Relaxed structures: In2AlPAs2

One point defect at a time was put into In2AlPAs2: As vacancy (next to 1 Al and 3 In); In vacancy (next to 1 As and 3 P); Al interstitial. The perfect cell has 24 atoms. Its lattice was held, and the atoms relaxed.

A neutral As vacancy (next to 1 Al and 3 In) in In2AlPAs2 (P3m1), 24-atom cell, spin-polarized, relaxed in PBE (GPAW):
{"group": "P3m1", "cell": {"a": 8.412, "c": 10.311}, "sites": [["Al", "1a", 0, 0, 0.3908], ["Al", "3d", 0.5035, 0.0071, 0.4253], ["As", "1c", "2/3", "1/3", 0.3393], ["As", "3d", 0.1686, 0.3373, 0.3493], ["As", "3d", 0.5049, 0.0099, 0.6642], ["In", "1b", "1/3", "2/3", 0.7439], ["In", "1c", "2/3", "1/3", 0.074], ["In", "3d", 0.1664, 0.3328, 0.0848], ["In", "3d", 0.2865, 0.1433, 0.7441], ["P", "1b", "1/3", "2/3", 0.0004], ["P", "3d", 0.3291, 0.1646, 0.9977]]}

A neutral In vacancy (next to 1 As and 3 P) in In2AlPAs2 (P3m1), 24-atom cell, relaxed in PBE (GPAW):
{"group": "P3m1", "cell": {"a": 8.412, "c": 10.311}, "sites": [["Al", "1b", "1/3", "2/3", 0.4149], ["Al", "3d", 0.3274, 0.1637, 0.4096], ["As", "1a", 0, 0, 0.3302], ["As", "1b", "1/3", "2/3", 0.6587], ["As", "3d", 0.329, 0.1645, 0.6539], ["As", "3d", 0.5003, 0.0005, 0.3417], ["In", "1c", "2/3", "1/3", 0.7496], ["In", "3d", 0.0066, 0.5033, 0.0782], ["In", "3d", 0.1659, 0.3319, 0.7625], ["P", "1c", "2/3", "1/3", 0.0001], ["P", "3d", 0.156, 0.3119, 0.0083]]}

A neutral Al interstitial in In2AlPAs2 (P3m1), 24-atom cell, relaxed in PBE (GPAW):
{"group": "P3m1", "cell": {"a": 8.412, "c": 10.311}, "sites": [["Al", "1a", 0, 0, 0.4099], ["Al", "1a", 0, 0, 0.9162], ["Al", "3d", 0.5007, 0.0014, 0.4138], ["As", "1a", 0, 0, 0.6535], ["As", "1c", "2/3", "1/3", 0.3509], ["As", "3d", 0.007, 0.5035, 0.6519], ["As", "3d", 0.1671, 0.3341, 0.3481], ["In", "1b", "1/3", "2/3", 0.7549], ["In", "1c", "2/3", "1/3", 0.0887], ["In", "3d", 0.1716, 0.3432, 0.0927], ["In", "3d", 0.3448, 0.1724, 0.7427], ["P", "1b", "1/3", "2/3", 0.0002], ["P", "3d", 0.3235, 0.1618, 0.9955]]}
